Relaxed structures: SrO

The amount of Ag in SrO was varied, by putting it in place of one Sr atom in cells of 32, 16 and 8 atoms. In each cell the atoms and the lattice relaxed.

Ag substituting for Sr in SrO (Fm-3m), 6.25% Ag, spin-polarized, relaxed in PBEsol (VASP):
{"group": "Im-3m", "cell": {"a": 10.215}, "sites": [["Ag", "2a", 0, 0, 0], ["O", "8c", 0.25, 0.25, 0.25], ["O", "12d", 0, 0.25, 0.5], ["O", "12e", 0, 0, 0.2523], ["Sr", "6b", 0, 0, 0.5], ["Sr", "24h", 0, 0.2479, 0.2479]]}

Ag substituting for Sr in SrO (Fm-3m), 12.5% Ag, spin-polarized, relaxed in PBEsol (VASP):
{"group": "Fm-3m", "cell": {"a": 10.161}, "sites": [["Ag", "4a", 0, 0, 0], ["O", "8c", 0.25, 0.25, 0.25], ["O", "24e", 0, 0, 0.2536], ["Sr", "4b", 0, 0, 0.5], ["Sr", "24d", 0, 0.25, 0.25]]}

Ag substituting for Sr in SrO (Fm-3m), 25% Ag, spin-polarized, relaxed in PBEsol (VASP):
{"group": "Pm-3m", "cell": {"a": 5.014}, "sites": [["Ag", "1a", 0, 0, 0], ["O", "1b", 0.5, 0.5, 0.5], ["O", "3d", 0, 0, 0.5], ["Sr", "3c", 0, 0.5, 0.5]]}
